Relaxed structures: MnCoTi2O6

In MnCoTi2O6, every Co atom was replaced by Ni, Cu or Sn. Each began in the structure of MnCoTi2O6, and the atoms and the lattice relaxed within its symmetry.

MnCoTi2O6 (R3), spin-polarized, relaxed in PBEsol (VASP):
{"group": "R3", "cell": {"a": 4.986, "c": 13.882}, "sites": [["Co", "3a", 0, 0, 0.2148], ["Mn", "3a", 0, 0, 0.7185], ["O", "9b", 0.0131, 0.6523, 0.7811], ["O", "9b", 0.0158, 0.3682, 0.2829], ["Ti", "3a", 0, 0, 0.0136], ["Ti", "3a", 0, 0, 0.5147]]}

MnNiTi2O6 (R3), spin-polarized, relaxed in PBEsol (VASP):
{"group": "R3", "cell": {"a": 5.019, "c": 13.859}, "sites": [["Mn", "3a", 0, 0, 0.2769], ["Ni", "3a", 0, 0, 0.786], ["O", "9b", 0.0333, 0.3468, 0.0512], ["O", "9b", 0.0377, 0.6902, 0.5512], ["Ti", "3a", 0, 0, 0.4858], ["Ti", "3a", 0, 0, 0.9903]]}

MnSnTi2O6 (R3), held on the lattice of MnCoTi2O6, spin-polarized, relaxed in PBEsol (VASP):
{"group": "R3", "cell": {"a": 4.985, "c": 13.885}, "sites": [["Mn", "3a", 0, 0, 0.7253], ["O", "9b", 0.0103, 0.4615, 0.2746], ["O", "9b", 0.0146, 0.6347, 0.7772], ["Sn", "3a", 0, 0, 0.2491], ["Ti", "3a", 0, 0, 0.0165], ["Ti", "3a", 0, 0, 0.5077]]}
